Relaxed structures: La2SnSe

The outermost plane of La on both faces of a (010) film of La2SnSe was replaced by Y, Nd or Gd. The film has 8 atoms in its cell. They relaxed, at the in-plane lattice that an earlier step gave it.

A (010) film of La2SnSe, about 12 Å thick (on the ordered crystal's own axes), relaxed in PBEsol (VASP):
8
Lattice="4.3781 0 0 0 4.453 0 0 0 22.1568" pbc="T T F"
Se 3.284 2.226 6.411
La 1.095 0 6.811
La 3.284 2.226 9.437
Sn 1.095 0 10.014
Sn 3.284 0 12.143
La 1.095 2.226 12.719
La 3.284 0 15.346
Se 1.095 2.226 15.746

A (010) film of La2SnSe, about 12 Å thick (on the ordered crystal's own axes), with Y for the outermost La, relaxed in PBEsol (VASP):
8
Lattice="4.3781 0 0 0 4.453 0 0 0 22.3355" pbc="T T F"
Se 3.284 2.226 6.542
Y 1.095 0 7.068
La 3.284 2.226 9.538
Sn 1.095 0 10.09
Sn 3.284 0 12.246
La 1.095 2.226 12.797
Y 3.284 0 15.268
Se 1.095 2.226 15.793
